Relaxed structures: SnSi4C5

In SnSi4C5, one Si atom in 12 (site 3 of 4) was replaced by B, Ga or Ge. All runs used one cell of 30 atoms, in which the atoms and the lattice relaxed.

B substituting for Si (site 3 of 4) in SnSi4C5 (P3m1), 1 in 12, relaxed in PBEsol (Quantum ESPRESSO):
{"group": "P31m", "cell": {"a": 5.445, "c": 13.022}, "sites": [["B", "1a", 0, 0, 0.9917], ["C", "1a", 0, 0, 0.2331], ["C", "1a", 0, 0, 0.8607], ["C", "2b", "1/3", "2/3", 0.2285], ["C", "2b", "1/3", "2/3", 0.8507], ["C", "3c", 0, 0.3111, 0.0373], ["C", "3c", 0, 0.3356, 0.4726], ["C", "3c", 0, 0.6684, 0.6613], ["Si", "2b", "1/3", "2/3", 0.9949], ["Si", "3c", 0, 0.3281, 0.181], ["Si", "3c", 0, 0.3343, 0.6155], ["Si", "3c", 0, 0.6715, 0.8082], ["Sn", "1a", 0, 0, 0.3983], ["Sn", "2b", "1/3", "2/3", 0.395]]}

Ga substituting for Si (site 3 of 4) in SnSi4C5 (P3m1), 1 in 12, relaxed in PBEsol (Quantum ESPRESSO):
{"group": "P31m", "cell": {"a": 5.508, "c": 13.15}, "sites": [["C", "1a", 0, 0, 0.2303], ["C", "1a", 0, 0, 0.842], ["C", "2b", "1/3", "2/3", 0.2344], ["C", "2b", "1/3", "2/3", 0.8501], ["C", "3c", 0, 0.3314, 0.4717], ["C", "3c", 0, 0.3537, 0.044], ["C", "3c", 0, 0.6647, 0.658], ["Ga", "1a", 0, 0, 0.9951], ["Si", "2b", "1/3", "2/3", 0.9956], ["Si", "3c", 0, 0.3323, 0.6134], ["Si", "3c", 0, 0.337, 0.1853], ["Si", "3c", 0, 0.6678, 0.8037], ["Sn", "1a", 0, 0, 0.3959], ["Sn", "2b", "1/3", "2/3", 0.3989]]}

Ge substituting for Si (site 3 of 4) in SnSi4C5 (P3m1), 1 in 12, relaxed in PBEsol (Quantum ESPRESSO):
{"group": "P31m", "cell": {"a": 5.516, "c": 13.104}, "sites": [["C", "1a", 0, 0, 0.155], ["C", "1a", 0, 0, 0.7688], ["C", "2b", "1/3", "2/3", 0.1498], ["C", "2b", "1/3", "2/3", 0.7662], ["C", "3c", 0, 0.3323, 0.5292], ["C", "3c", 0, 0.3451, 0.9567], ["C", "3c", 0, 0.6657, 0.3421], ["Ge", "1a", 0, 0, 0.0052], ["Si", "2b", "1/3", "2/3", 0.005], ["Si", "3c", 0, 0.3328, 0.3885], ["Si", "3c", 0, 0.3357, 0.8122], ["Si", "3c", 0, 0.6656, 0.198], ["Sn", "1a", 0, 0, 0.6007], ["Sn", "2b", "1/3", "2/3", 0.599]]}
